Relaxed structures: Nb3Cr

Films of Nb3Cr with (110) faces were cut to different thicknesses. Each has the bulk's composition, and bare surfaces. The in-plane lattice was held at the bulk's, and all atoms relaxed.

Nb3Cr (Fm-3m), relaxed in SOGGA (VASP):
{"group": "Fm-3m", "cell": {"a": 6.318}, "sites": [["Cr", "4b", 0, 0, 0.5], ["Nb", "4a", 0, 0, 0], ["Nb", "8c", 0.25, 0.25, 0.25]]}

Nb3Cr (Fm-3m), relaxed in r2SCAN+SOC (our DFT code):
{"group": "Fm-3m", "cell": {"a": 6.389}, "sites": [["Cr", "4b", 0, 0, 0.5], ["Nb", "4a", 0, 0, 0], ["Nb", "8c", 0.25, 0.25, 0.25]]}

The (110) surface of Nb3Cr (Fm-3m), 4.5 Å film, relaxed in r2SCAN (our DFT code):
8
Lattice="4.5176 0 0 0 6.3889 0 0 0 15.2408" pbc="T T F"
Nb 2.259 3.194 6.42
Nb 0 1.516 6.551
Nb 0 4.873 6.551
Cr 2.259 0 6.888
Cr 0 3.194 8.353
Nb 2.259 1.678 8.69
Nb 2.259 4.71 8.69
Nb 0 0 8.82

The (110) surface of Nb3Cr (Fm-3m), 4.5 Å film, relaxed in PBEsol (our DFT code):
8
Lattice="4.48 0 0 0 6.3357 0 0 0 15.2408" pbc="T T F"
Nb 2.24 3.168 6.438
Nb 0 1.506 6.559
Nb 0 4.83 6.559
Cr 2.24 0 6.877
Cr 0 3.168 8.364
Nb 2.24 1.662 8.682
Nb 2.24 4.673 8.682
Nb 0 0 8.802

The (110) surface of Nb3Cr (Fm-3m), 4.5 Å film, relaxed in SOGGA (VASP):
8
Lattice="4.4671 0 0 0 6.3175 0 0 0 15.2408" pbc="T T F"
Nb 2.234 3.159 6.441
Nb 0 1.5 6.556
Nb 0 4.818 6.556
Cr 2.234 0 6.872
Cr 0 3.159 8.369
Nb 2.234 1.659 8.684
Nb 2.234 4.658 8.684
Nb 0 0 8.799

The (110) surface of Nb3Cr (Fm-3m), 4.5 Å film, relaxed in r2SCAN+SOC (our DFT code):
8
Lattice="4.5179 0 0 0 6.3893 0 0 0 15.2408" pbc="T T F"
Nb 2.259 3.195 6.42
Nb 0 1.516 6.551
Nb 0 4.873 6.551
Cr 2.259 0 6.888
Cr 0 3.195 8.353
Nb 2.259 1.678 8.689
Nb 2.259 4.711 8.689
Nb 0 0 8.821

The (110) surface of Nb3Cr (Fm-3m), 6.7 Å film, relaxed in r2SCAN (our DFT code):
12
Lattice="4.5176 0 0 0 6.3889 0 0 0 17.4815" pbc="T T F"
Nb 2.259 3.194 6.429
Nb 0 1.579 6.513
Nb 0 4.809 6.513
Cr 2.259 0 6.69
Nb 0 0 8.741
Nb 2.259 1.616 8.741
Cr 0 3.194 8.741
Nb 2.259 4.773 8.741
Cr 2.259 0 10.792
Nb 0 1.579 10.969
Nb 0 4.809 10.969
Nb 2.259 3.194 11.052

The (110) surface of Nb3Cr (Fm-3m), 6.7 Å film, relaxed in PBEsol (our DFT code):
12
Lattice="4.48 0 0 0 6.3357 0 0 0 17.4815" pbc="T T F"
Nb 0 1.561 6.526
Nb 2.24 3.168 6.472
Nb 0 4.775 6.526
Cr 2.24 0 6.692
Nb 0 0 8.741
Nb 2.24 1.6 8.741
Cr 0 3.168 8.741
Nb 2.24 4.735 8.741
Cr 2.24 0 10.79
Nb 0 1.561 10.956
Nb 2.24 3.168 11.01
Nb 0 4.775 10.956

The (110) surface of Nb3Cr (Fm-3m), 6.7 Å film, relaxed in SOGGA (VASP):
12
Lattice="4.4671 0 0 0 6.3175 0 0 0 17.4815" pbc="T T F"
Nb 0 1.557 6.529
Nb 2.234 3.159 6.477
Nb 0 4.761 6.529
Cr 2.234 0 6.693
Nb 0 0 8.741
Nb 2.234 1.597 8.741
Cr 0 3.159 8.741
Nb 2.234 4.721 8.741
Cr 2.234 0 10.788
Nb 0 1.557 10.953
Nb 2.234 3.159 11.004
Nb 0 4.761 10.953

The (110) surface of Nb3Cr (Fm-3m), 6.7 Å film, relaxed in r2SCAN+SOC (our DFT code):
12
Lattice="4.5179 0 0 0 6.3893 0 0 0 17.4815" pbc="T T F"
Nb 2.259 3.195 6.429
Nb 0 1.58 6.513
Nb 0 4.81 6.513
Cr 2.259 0 6.691
Nb 0 0 8.741
Nb 2.259 1.616 8.741
Cr 0 3.195 8.741
Nb 2.259 4.773 8.741
Cr 2.259 0 10.791
Nb 0 1.58 10.968
Nb 0 4.81 10.968
Nb 2.259 3.195 11.053

The (110) surface of Nb3Cr (Fm-3m), 9.0 Å film, relaxed in r2SCAN (our DFT code):
16
Lattice="4.5176 0 0 0 6.3889 0 0 0 19.7223" pbc="T T F"
Nb 2.259 3.194 6.437
Nb 0 1.586 6.548
Nb 0 4.803 6.548
Cr 2.259 0 6.774
Cr 0 3.194 8.63
Nb 0 0 8.746
Nb 2.259 1.61 8.714
Nb 2.259 4.779 8.714
Nb 0 1.584 11.008
Nb 2.259 3.194 10.977
Nb 0 4.805 11.008
Cr 2.259 0 11.092
Cr 0 3.194 12.948
Nb 2.259 1.609 13.174
Nb 2.259 4.78 13.174
Nb 0 0 13.286

The (110) surface of Nb3Cr (Fm-3m), 9.0 Å film, relaxed in PBEsol (our DFT code):
16
Lattice="4.48 0 0 0 6.3357 0 0 0 19.7223" pbc="T T F"
Nb 2.24 3.168 6.473
Nb 0 1.566 6.563
Nb 0 4.769 6.563
Cr 2.24 0 6.778
Cr 0 3.168 8.637
Nb 2.24 1.595 8.722
Nb 2.24 4.74 8.722
Nb 0 0 8.76
Nb 0 1.573 11
Nb 2.24 3.168 10.962
Nb 0 4.763 11
Cr 2.24 0 11.085
Cr 0 3.168 12.944
Nb 0 0 13.25
Nb 2.24 1.602 13.159
Nb 2.24 4.734 13.159

The (110) surface of Nb3Cr (Fm-3m), 9.0 Å film, relaxed in SOGGA (VASP):
16
Lattice="4.4671 0 0 0 6.3175 0 0 0 19.7223" pbc="T T F"
Nb 2.234 3.159 6.483
Nb 0 1.56 6.568
Nb 0 4.757 6.568
Cr 2.234 0 6.777
Cr 0 3.159 8.644
Nb 2.234 1.591 8.727
Nb 2.234 4.727 8.727
Nb 0 0 8.762
Nb 0 1.568 10.995
Nb 2.234 3.159 10.96
Nb 0 4.749 10.995
Cr 2.234 0 11.078
Cr 0 3.159 12.945
Nb 0 0 13.239
Nb 2.234 1.598 13.154
Nb 2.234 4.719 13.154

The (110) surface of Nb3Cr (Fm-3m), 9.0 Å film, relaxed in r2SCAN+SOC (our DFT code):
16
Lattice="4.5179 0 0 0 6.3893 0 0 0 19.7223" pbc="T T F"
Nb 2.259 3.195 6.436
Nb 0 1.586 6.548
Nb 0 4.803 6.548
Cr 2.259 0 6.774
Cr 0 3.195 8.631
Nb 0 0 8.746
Nb 2.259 1.61 8.714
Nb 2.259 4.779 8.714
Nb 0 1.584 11.008
Nb 2.259 3.195 10.976
Nb 0 4.805 11.008
Cr 2.259 0 11.092
Cr 0 3.195 12.949
Nb 2.259 1.609 13.174
Nb 2.259 4.781 13.174
Nb 0 0 13.286

The (110) surface of Nb3Cr (Fm-3m), 11.2 Å film, relaxed in r2SCAN (our DFT code):
20
Lattice="4.5176 0 0 0 6.3889 0 0 0 21.9631" pbc="T T F"
Nb 2.259 3.194 6.417
Nb 0 1.574 6.513
Nb 0 4.815 6.513
Cr 2.259 0 6.719
Nb 0 0 8.732
Nb 2.259 1.61 8.717
Cr 0 3.194 8.657
Nb 2.259 4.779 8.717
Cr 2.259 0 10.982
Nb 0 1.603 10.982
Nb 2.259 3.194 10.982
Nb 0 4.786 10.982
Nb 0 0 13.231
Nb 2.259 1.61 13.246
Nb 2.259 4.779 13.246
Cr 0 3.194 13.306
Cr 2.259 0 15.244
Nb 0 1.574 15.45
Nb 2.259 3.194 15.546
Nb 0 4.815 15.45

The (110) surface of Nb3Cr (Fm-3m), 11.2 Å film, relaxed in PBEsol (our DFT code):
20
Lattice="4.48 0 0 0 6.3357 0 0 0 21.9631" pbc="T T F"
Nb 0 1.558 6.538
Nb 2.24 3.168 6.464
Nb 0 4.778 6.538
Cr 2.24 0 6.736
Nb 2.24 1.596 8.734
Cr 0 3.168 8.673
Nb 2.24 4.74 8.734
Nb 0 0 8.752
Cr 2.24 0 10.982
Nb 0 1.59 10.982
Nb 2.24 3.168 10.982
Nb 0 4.745 10.982
Nb 0 0 13.211
Nb 2.24 1.596 13.229
Nb 2.24 4.74 13.229
Cr 0 3.168 13.29
Cr 2.24 0 15.227
Nb 0 1.558 15.425
Nb 0 4.778 15.425
Nb 2.24 3.168 15.499

The (110) surface of Nb3Cr (Fm-3m), 11.2 Å film, relaxed in SOGGA (VASP):
20
Lattice="4.4671 0 0 0 6.3175 0 0 0 21.9631" pbc="T T F"
Nb 0 1.552 6.546
Nb 2.234 3.159 6.476
Nb 0 4.765 6.546
Cr 2.234 0 6.74
Nb 2.234 1.592 8.74
Cr 0 3.159 8.681
Nb 2.234 4.726 8.74
Nb 0 0 8.757
Cr 2.234 0 10.982
Nb 0 1.586 10.982
Nb 2.234 3.159 10.982
Nb 0 4.732 10.982
Nb 0 0 13.206
Nb 2.234 1.592 13.223
Nb 2.234 4.726 13.223
Cr 0 3.159 13.282
Cr 2.234 0 15.223
Nb 0 1.552 15.417
Nb 0 4.765 15.417
Nb 2.234 3.159 15.487

The (110) surface of Nb3Cr (Fm-3m), 11.2 Å film, relaxed in r2SCAN+SOC (our DFT code):
20
Lattice="4.5179 0 0 0 6.3893 0 0 0 21.9631" pbc="T T F"
Nb 2.259 3.195 6.416
Nb 0 1.574 6.513
Nb 0 4.815 6.513
Cr 2.259 0 6.719
Nb 0 0 8.732
Nb 2.259 1.61 8.717
Cr 0 3.195 8.658
Nb 2.259 4.779 8.717
Cr 2.259 0 10.982
Nb 0 1.603 10.982
Nb 2.259 3.195 10.982
Nb 0 4.786 10.982
Nb 0 0 13.231
Nb 2.259 1.61 13.246
Nb 2.259 4.779 13.246
Cr 0 3.195 13.305
Cr 2.259 0 15.244
Nb 0 1.574 15.45
Nb 2.259 3.195 15.547
Nb 0 4.815 15.45
